Relaxed structures: ZrNiInSe3

In ZrNiInSe3, one Ni atom in 6 was replaced by Mn or Co. All runs used one cell of 36 atoms, in which the atoms and the lattice relaxed.

Mn substituting for Ni in ZrNiInSe3 (Cmcm), 1 in 6, spin-polarized, relaxed in r2SCAN (doubtful):
{"group": "Amm2", "cell": {"a": 10.186, "b": 11.364, "c": 14.437}, "sites": [["In", "2a", 0, 0, 0.9043], ["In", "2b", 0.5, 0, 0.4156], ["In", "4d", 0, 0.1603, 0.4178], ["In", "4e", 0.5, 0.1742, 0.9212], ["Mn", "2b", 0.5, 0, 0.1308], ["Ni", "2a", 0, 0, 0.202], ["Ni", "4d", 0, 0.1818, 0.7029], ["Ni", "4e", 0.5, 0.1467, 0.6291], ["Se", "2a", 0, 0, 0.6114], ["Se", "2b", 0.5, 0, 0.7428], ["Se", "4c", 0.1941, 0, 0.2953], ["Se", "4c", 0.2993, 0, 0.0367], ["Se", "4d", 0, 0.1625, 0.0942], ["Se", "4e", 0.5, 0.1781, 0.2276], ["Se", "8f", 0.1929, 0.1672, 0.7968], ["Se", "8f", 0.3048, 0.1658, 0.5378], ["Zr", "4c", 0.2603, 0, 0.6665], ["Zr", "8f", 0.2363, 0.1689, 0.1679]]}

Mn substituting for Ni in ZrNiInSe3 (Cmcm), 1 in 6, spin-polarized, relaxed in PBEsol:
{"group": "Amm2", "cell": {"a": 9.871, "b": 10.969, "c": 14.128}, "sites": [["In", "2a", 0, 0, 0.91], ["In", "2b", 0.5, 0, 0.4245], ["In", "4d", 0, 0.164, 0.4123], ["In", "4e", 0.5, 0.1688, 0.9215], ["Mn", "2b", 0.5, 0, 0.1328], ["Ni", "2a", 0, 0, 0.1976], ["Ni", "4d", 0, 0.1713, 0.6991], ["Ni", "4e", 0.5, 0.1655, 0.6325], ["Se", "2a", 0, 0, 0.5965], ["Se", "2b", 0.5, 0, 0.7392], ["Se", "4c", 0.1905, 0, 0.3003], ["Se", "4c", 0.3027, 0, 0.0331], ["Se", "4d", 0, 0.1669, 0.0911], ["Se", "4e", 0.5, 0.1701, 0.2397], ["Se", "8f", 0.1907, 0.1654, 0.8024], ["Se", "8f", 0.3065, 0.1666, 0.5314], ["Zr", "4c", 0.2518, 0, 0.6657], ["Zr", "8f", 0.2432, 0.1715, 0.1683]]}

Co substituting for Ni in ZrNiInSe3 (Cmcm), 1 in 6, spin-polarized, relaxed in r2SCAN (doubtful):
{"group": "Amm2", "cell": {"a": 10.122, "b": 11.304, "c": 14.469}, "sites": [["Co", "2b", 0.5, 0, 0.1365], ["In", "2a", 0, 0, 0.9032], ["In", "2b", 0.5, 0, 0.4173], ["In", "4d", 0, 0.1612, 0.4164], ["In", "4e", 0.5, 0.1731, 0.9217], ["Ni", "2a", 0, 0, 0.2008], ["Ni", "4d", 0, 0.1811, 0.7015], ["Ni", "4e", 0.5, 0.1502, 0.6313], ["Se", "2a", 0, 0, 0.6092], ["Se", "2b", 0.5, 0, 0.7427], ["Se", "4c", 0.1939, 0, 0.2952], ["Se", "4c", 0.3094, 0, 0.039], ["Se", "4d", 0, 0.1623, 0.0934], ["Se", "4e", 0.5, 0.1741, 0.2288], ["Se", "8f", 0.1928, 0.1673, 0.7965], ["Se", "8f", 0.3062, 0.166, 0.5372], ["Zr", "4c", 0.2596, 0, 0.6662], ["Zr", "8f", 0.2396, 0.1684, 0.1672]]}

Co substituting for Ni in ZrNiInSe3 (Cmcm), 1 in 6, spin-polarized, relaxed in PBEsol:
{"group": "Amm2", "cell": {"a": 9.796, "b": 10.9, "c": 14.146}, "sites": [["Co", "2b", 0.5, 0, 0.1392], ["In", "2a", 0, 0, 0.9103], ["In", "2b", 0.5, 0, 0.4228], ["In", "4d", 0, 0.1656, 0.4126], ["In", "4e", 0.5, 0.1683, 0.92], ["Ni", "2a", 0, 0, 0.1964], ["Ni", "4d", 0, 0.1688, 0.6968], ["Ni", "4e", 0.5, 0.1669, 0.6359], ["Se", "2a", 0, 0, 0.5929], ["Se", "2b", 0.5, 0, 0.7415], ["Se", "4c", 0.1889, 0, 0.3019], ["Se", "4c", 0.3144, 0, 0.0329], ["Se", "4d", 0, 0.1664, 0.0905], ["Se", "4e", 0.5, 0.1663, 0.2415], ["Se", "8f", 0.1898, 0.1668, 0.8014], ["Se", "8f", 0.3095, 0.167, 0.5316], ["Zr", "4c", 0.2509, 0, 0.6664], ["Zr", "8f", 0.2489, 0.1669, 0.1669]]}
